Relaxed structures: VP

In VP, every P atom was replaced by As or Se. Each began in the structure of VP, and the atoms and the lattice relaxed within its symmetry.

VP (P63/mmc), relaxed in PBE (VASP):
{"group": "P6_3/mmc", "cell": {"a": 3.139, "c": 6.259}, "sites": [["P", "2c", "1/3", "2/3", 0.25], ["V", "2a", 0, 0, 0]]}

VAs (P63/mmc), relaxed in PBE (VASP):
{"group": "P6_3/mmc", "cell": {"a": 3.279, "c": 6.557}, "sites": [["As", "2c", "1/3", "2/3", 0.25], ["V", "2a", 0, 0, 0]]}

VSe (P63/mmc), spin-polarized, not the ground state, relaxed in PBE (VASP):
{"group": "P6_3/mmc", "cell": {"a": 3.761, "c": 5.812}, "sites": [["Se", "2c", "1/3", "2/3", 0.25], ["V", "2a", 0, 0, 0]]}

VSe (P63/mmc), held on the lattice of VP, relaxed in PBE (VASP):
{"group": "P6_3/mmc", "cell": {"a": 3.139, "c": 6.26}, "sites": [["Se", "2c", "1/3", "2/3", 0.25], ["V", "2a", 0, 0, 0]]}
